V3W5 (Im-3m)

This crystal was built from Nb3W5 (Im-3m) by replacing Nb by V.

Structure relaxed by r2SCAN in our DFT code. Relaxed separately: PBEsol (our DFT code) and the machine-learned potential PET-MAD-S 1.6.

Computing times, on virtual CPUs of a shared AMD EPYC server
Method | k-points | One run
r2SCAN (our DFT code) | 8×8×8 | 26 s on 1 CPU
PBEsol (our DFT code) | 8×8×8 | 14 s on 1 CPU
r2SCAN+SOC (VASP) | 8×8×8 | not given
HSE06 (our DFT code) | 7×7×7 | 39 s on 6 CPUs
HISS (our DFT code) | 7×7×7 | 38 s on 6 CPUs
PET-MAD-S 1.6 | n/a | under 1 s on 1 CPU
PBEsol+DMFT (w2dynamics) | 12×12×12 | not given
One run is the wall time to compute the 8-atom cell from scratch, at fixed geometry with those k-points, plus any analysis of its bands, orbitals and charges, which differs between methods. DMFT's k-points and times are for primitive cells, which can have fewer atoms, and one run covers its bands and all the iterations of its loop.

The resistivity is only the part that phonons cause in a perfect, ordered crystal, by the Boltzmann equation with harmonic phonons and no thermal expansion. In tests, half of 74 compounds measured 1.1 to 2 times r2SCAN's value, or 1.2 to 2.1 times PBEsol's, in part from their defects. A quarter measured more, carbides often several times as much, and a few about a third less than was computed. Spin-orbit coupling is left out, and can matter with W: in tests with Ta, W, Re, Ir and Pt, leaving it out put the resistivity 4 to 36% low. The density of states is a broadened average over interpolated bands, and can be 20% or more from the value at the Fermi level itself.

Property | r2SCAN | PBEsol | PET-MAD-S 1.6
Formation energy (eV/atom) | −0.089 | −0.091 | −0.124
Volume per atom (Å³) | 14.82 | 14.59 | 14.99
Resistivity from phonons at 300 K (mean over directions), in μΩ cm | 4.74 | 4.26 | n/a
Bulk modulus (GPa) | n/a | 279 | 214
Density of states at E_F (states/eV per atom) | 0.55 | 0.53 | n/a
Shear modulus (GPa) | n/a | 108 | 94

It has no band gap in r2SCAN, and the states at the Fermi level are mainly W d and V d. It has none in HSE06 or HISS either. Dynamical mean-field theory (PBEsol+DMFT in w2dynamics; U = 4.9 eV and J = 0.64 eV on V d) describes the paramagnet at 600 K. Such results depend on U and J. The paramagnet is a Fermi liquid. It has a mass enhancement of 1.1 and no large unscreened d moment.

At 0 K, r2SCAN finds no imaginary vibration in a supercell of 64 atoms.

The crystal is cubic (Im-3m). Its primitive cell in POSCAR format:
V3W5
1.0
-3.095 3.095 3.095
3.095 -3.095 3.095
3.095 3.095 -3.095
V W
3 5
Direct
0 0.5 0.5
0.5 0 0.5
0.5 0.5 0
0 0 0
0.5 0.5 0.5
0.5 0 0
0 0 0.5
0 0.5 0